Relaxed structures: Zr8Ir5RhCo2

In Zr8Ir5RhCo2, every Co atom was replaced by Mn, Fe, Ni or Pd. Each began in the structure of Zr8Ir5RhCo2, and the atoms and the lattice relaxed within its symmetry.

Zr8Ir5RhCo2 (Cm), relaxed in PBEsol:
{"group": "Cm", "cell": {"a": 10.564, "b": 8.752, "c": 7.94, "beta": 130.72}, "sites": [["Co", "4b", 0.0793, 0.2496, 0.124], ["Ir", "2a", 0.1284, 0, 0.7206], ["Ir", "2a", 0.4587, 0.5, 0.2125], ["Ir", "2a", 0.4603, 0, 0.2148], ["Ir", "4b", 0.413, 0.2491, 0.6237], ["Rh", "2a", 0.1293, 0.5, 0.7187], ["Zr", "2a", 0.2798, 0.5, 0.3418], ["Zr", "2a", 0.2806, 0, 0.3416], ["Zr", "2a", 0.4285, 0, 0.8477], ["Zr", "2a", 0.4296, 0.5, 0.8486], ["Zr", "4b", 0.112, 0.249, 0.4917], ["Zr", "4b", 0.2491, 0.2498, 0.0027]]}

Zr8Ir5RhMn2 (Cm), spin-polarized, relaxed in r2SCAN (doubtful):
{"group": "Cm", "cell": {"a": 11.012, "b": 8.811, "c": 8.166, "beta": 131.82}, "sites": [["Ir", "2a", 0.2561, 0.5, 0.7876], ["Ir", "2a", 0.2613, 0, 0.7973], ["Ir", "2a", 0.4007, 0.5, 0.2624], ["Ir", "4b", 0.2933, 0.249, 0.3872], ["Mn", "4b", 0.4354, 0.2505, 0.8688], ["Rh", "2a", 0.4073, 0, 0.2719], ["Zr", "2a", 0.094, 0, 0.1694], ["Zr", "2a", 0.0946, 0.5, 0.1712], ["Zr", "2a", 0.4517, 0.5, 0.6561], ["Zr", "2a", 0.4535, 0, 0.6586], ["Zr", "4b", 0.1048, 0.2468, 0.4923], ["Zr", "4b", 0.2428, 0.2493, 0.9993]]}

Zr8Ir5RhFe2 (Cm), relaxed in r2SCAN:
{"group": "Cm", "cell": {"a": 10.671, "b": 8.799, "c": 8.002, "beta": 130.73}, "sites": [["Fe", "4b", 0.0864, 0.2496, 0.1241], ["Ir", "2a", 0.1272, 0, 0.7201], ["Ir", "2a", 0.4606, 0.5, 0.213], ["Ir", "2a", 0.4635, 0, 0.2176], ["Ir", "4b", 0.4069, 0.2491, 0.6216], ["Rh", "2a", 0.129, 0.5, 0.7199], ["Zr", "2a", 0.2807, 0.5, 0.3391], ["Zr", "2a", 0.2818, 0, 0.3397], ["Zr", "2a", 0.4292, 0, 0.8503], ["Zr", "2a", 0.4315, 0.5, 0.8515], ["Zr", "4b", 0.1086, 0.2488, 0.4908], ["Zr", "4b", 0.2473, 0.2493, 0.003]]}

Zr8Ir5RhNi2 (Cm), relaxed in r2SCAN:
{"group": "Cm", "cell": {"a": 10.628, "b": 8.71, "c": 8.124, "beta": 130.11}, "sites": [["Ir", "2a", 0.13, 0, 0.7245], ["Ir", "2a", 0.4592, 0.5, 0.2069], ["Ir", "2a", 0.4626, 0, 0.2119], ["Ir", "4b", 0.4138, 0.2487, 0.6243], ["Ni", "4b", 0.074, 0.2497, 0.125], ["Rh", "2a", 0.1309, 0.5, 0.7218], ["Zr", "2a", 0.2842, 0.5, 0.348], ["Zr", "2a", 0.2845, 0, 0.3465], ["Zr", "2a", 0.4269, 0, 0.8461], ["Zr", "2a", 0.4272, 0.5, 0.8459], ["Zr", "4b", 0.1103, 0.2479, 0.4905], ["Zr", "4b", 0.2502, 0.2495, 0.9996]]}

Zr8Ir5RhPd2 (Cm), relaxed in r2SCAN:
{"group": "Cm", "cell": {"a": 10.784, "b": 8.834, "c": 8.224, "beta": 130.94}, "sites": [["Ir", "2a", 0.2435, 0.5, 0.7853], ["Ir", "2a", 0.2453, 0, 0.791], ["Ir", "2a", 0.4071, 0.5, 0.2767], ["Ir", "4b", 0.2874, 0.2487, 0.3735], ["Pd", "4b", 0.4524, 0.2498, 0.876], ["Rh", "2a", 0.4105, 0, 0.2792], ["Zr", "2a", 0.0841, 0, 0.1627], ["Zr", "2a", 0.0843, 0.5, 0.163], ["Zr", "2a", 0.4355, 0.5, 0.6445], ["Zr", "2a", 0.4374, 0, 0.6457], ["Zr", "4b", 0.114, 0.2477, 0.505], ["Zr", "4b", 0.2581, 0.2508, 0.0063]]}

Zr8Ir5RhPd2 (Cm), held on the lattice of Zr8Ir5RhCo2, relaxed in PBEsol:
{"group": "Cm", "cell": {"a": 10.565, "b": 8.753, "c": 7.94, "beta": 130.73}, "sites": [["Ir", "2a", 0.1305, 0, 0.7269], ["Ir", "2a", 0.4587, 0.5, 0.2138], ["Ir", "2a", 0.4609, 0, 0.2167], ["Ir", "4b", 0.4133, 0.249, 0.6235], ["Pd", "4b", 0.0742, 0.2499, 0.1208], ["Rh", "2a", 0.1303, 0.5, 0.7233], ["Zr", "2a", 0.2869, 0.5, 0.35], ["Zr", "2a", 0.2873, 0, 0.348], ["Zr", "2a", 0.4209, 0.5, 0.835], ["Zr", "2a", 0.4216, 0, 0.8353], ["Zr", "4b", 0.1102, 0.2485, 0.4982], ["Zr", "4b", 0.2546, 0.2502, 0.9982]]}

Zr8Ir5RhPd2 (Cm), held on the lattice of Zr8Ir5RhCo2, relaxed in r2SCAN:
{"group": "Cm", "cell": {"a": 10.618, "b": 8.799, "c": 8.02, "beta": 130.5}, "sites": [["Ir", "2a", 0.1312, 0, 0.7262], ["Ir", "2a", 0.4564, 0.5, 0.2119], ["Ir", "2a", 0.4594, 0, 0.2162], ["Ir", "4b", 0.4132, 0.2488, 0.6245], ["Pd", "4b", 0.0755, 0.2499, 0.1216], ["Rh", "2a", 0.1315, 0.5, 0.7227], ["Zr", "2a", 0.2878, 0.5, 0.3526], ["Zr", "2a", 0.2883, 0, 0.351], ["Zr", "2a", 0.4216, 0.5, 0.8361], ["Zr", "2a", 0.4223, 0, 0.8366], ["Zr", "4b", 0.1092, 0.248, 0.4964], ["Zr", "4b", 0.2539, 0.2498, 0.9961]]}
